Relaxed structures: In4Al2Sb3As3

Biaxial strain was applied to In4Al2Sb3As3 in the (001) plane. Positive strain is tensile. Indices refer to the conventional cell of the ordered crystal (P-4m2). The atoms and the rest of the lattice relaxed, so that the only stress is the imposed one.

In4Al2Sb3As3 (P-4m2), -2.4% biaxial strain in the (001) plane, relaxed in r2SCAN (VASP):
{"group": "P-4m2", "cell": {"a": 4.275, "c": 19.068}, "sites": [["Al", "2g", 0, 0.5, 0.5705], ["As", "1c", 0.5, 0.5, 0.5], ["As", "2f", 0.5, 0.5, 0.1738], ["In", "2g", 0, 0.5, 0.2549], ["In", "2g", 0, 0.5, 0.9074], ["Sb", "1a", 0, 0, 0], ["Sb", "2e", 0, 0, 0.348]]}

In4Al2Sb3As3 (P-4m2), -2.4% biaxial strain in the (001) plane, relaxed in PBEsol (VASP):
{"group": "P-4m2", "cell": {"a": 4.266, "c": 19.0}, "sites": [["Al", "2g", 0, 0.5, 0.5706], ["As", "1c", 0.5, 0.5, 0.5], ["As", "2f", 0.5, 0.5, 0.1736], ["In", "2g", 0, 0.5, 0.2547], ["In", "2g", 0, 0.5, 0.9075], ["Sb", "1a", 0, 0, 0], ["Sb", "2e", 0, 0, 0.3476]]}

In4Al2Sb3As3 (P-4m2), -1.2% biaxial strain in the (001) plane, relaxed in r2SCAN (VASP):
{"group": "P-4m2", "cell": {"a": 4.328, "c": 18.843}, "sites": [["Al", "2g", 0, 0.5, 0.5704], ["As", "1c", 0.5, 0.5, 0.5], ["As", "2f", 0.5, 0.5, 0.1739], ["In", "2g", 0, 0.5, 0.255], ["In", "2g", 0, 0.5, 0.9074], ["Sb", "1a", 0, 0, 0], ["Sb", "2e", 0, 0, 0.3482]]}

In4Al2Sb3As3 (P-4m2), -1.2% biaxial strain in the (001) plane, relaxed in PBEsol (VASP):
{"group": "P-4m2", "cell": {"a": 4.318, "c": 18.766}, "sites": [["Al", "2g", 0, 0.5, 0.5704], ["As", "1c", 0.5, 0.5, 0.5], ["As", "2f", 0.5, 0.5, 0.1737], ["In", "2g", 0, 0.5, 0.2548], ["In", "2g", 0, 0.5, 0.9074], ["Sb", "1a", 0, 0, 0], ["Sb", "2e", 0, 0, 0.3478]]}

In4Al2Sb3As3 (P-4m2), +1.2% biaxial strain in the (001) plane, relaxed in r2SCAN (VASP):
{"group": "P-4m2", "cell": {"a": 4.433, "c": 18.382}, "sites": [["Al", "2g", 0, 0.5, 0.5702], ["As", "1c", 0.5, 0.5, 0.5], ["As", "2f", 0.5, 0.5, 0.1741], ["In", "2g", 0, 0.5, 0.2552], ["In", "2g", 0, 0.5, 0.9072], ["Sb", "1a", 0, 0, 0], ["Sb", "2e", 0, 0, 0.3486]]}

In4Al2Sb3As3 (P-4m2), +1.2% biaxial strain in the (001) plane, relaxed in PBEsol (VASP):
{"group": "P-4m2", "cell": {"a": 4.423, "c": 18.28}, "sites": [["Al", "2g", 0, 0.5, 0.57], ["As", "1c", 0.5, 0.5, 0.5], ["As", "2f", 0.5, 0.5, 0.174], ["In", "2g", 0, 0.5, 0.2552], ["In", "2g", 0, 0.5, 0.9072], ["Sb", "1a", 0, 0, 0], ["Sb", "2e", 0, 0, 0.3484]]}

In4Al2Sb3As3 (P-4m2), +2.4% biaxial strain in the (001) plane, relaxed in r2SCAN (VASP):
{"group": "P-4m2", "cell": {"a": 4.485, "c": 18.145}, "sites": [["Al", "2g", 0, 0.5, 0.57], ["As", "1c", 0.5, 0.5, 0.5], ["As", "2f", 0.5, 0.5, 0.1742], ["In", "2g", 0, 0.5, 0.2554], ["In", "2g", 0, 0.5, 0.9071], ["Sb", "1a", 0, 0, 0], ["Sb", "2e", 0, 0, 0.3488]]}

In4Al2Sb3As3 (P-4m2), +2.4% biaxial strain in the (001) plane, relaxed in PBEsol (VASP):
{"group": "P-4m2", "cell": {"a": 4.475, "c": 18.016}, "sites": [["Al", "2g", 0, 0.5, 0.5698], ["As", "1c", 0.5, 0.5, 0.5], ["As", "2f", 0.5, 0.5, 0.1741], ["In", "2g", 0, 0.5, 0.2553], ["In", "2g", 0, 0.5, 0.9071], ["Sb", "1a", 0, 0, 0], ["Sb", "2e", 0, 0, 0.3487]]}

In4Al2Sb3As3 (P-4m2), +2.4% biaxial strain in the (001) plane, other dimensions held, relaxed in r2SCAN (VASP):
{"group": "P-4m2", "cell": {"a": 4.485, "c": 18.615}, "sites": [["Al", "2g", 0, 0.5, 0.5705], ["As", "1c", 0.5, 0.5, 0.5], ["As", "2f", 0.5, 0.5, 0.1739], ["In", "2g", 0, 0.5, 0.2551], ["In", "2g", 0, 0.5, 0.9074], ["Sb", "1a", 0, 0, 0], ["Sb", "2e", 0, 0, 0.3483]]}

In4Al2Sb3As3 (P-4m2), +2.4% biaxial strain in the (001) plane, other dimensions held, relaxed in PBEsol (VASP):
{"group": "P-4m2", "cell": {"a": 4.475, "c": 18.525}, "sites": [["Al", "2g", 0, 0.5, 0.5704], ["As", "1c", 0.5, 0.5, 0.5], ["As", "2f", 0.5, 0.5, 0.1738], ["In", "2g", 0, 0.5, 0.255], ["In", "2g", 0, 0.5, 0.9074], ["Sb", "1a", 0, 0, 0], ["Sb", "2e", 0, 0, 0.3481]]}
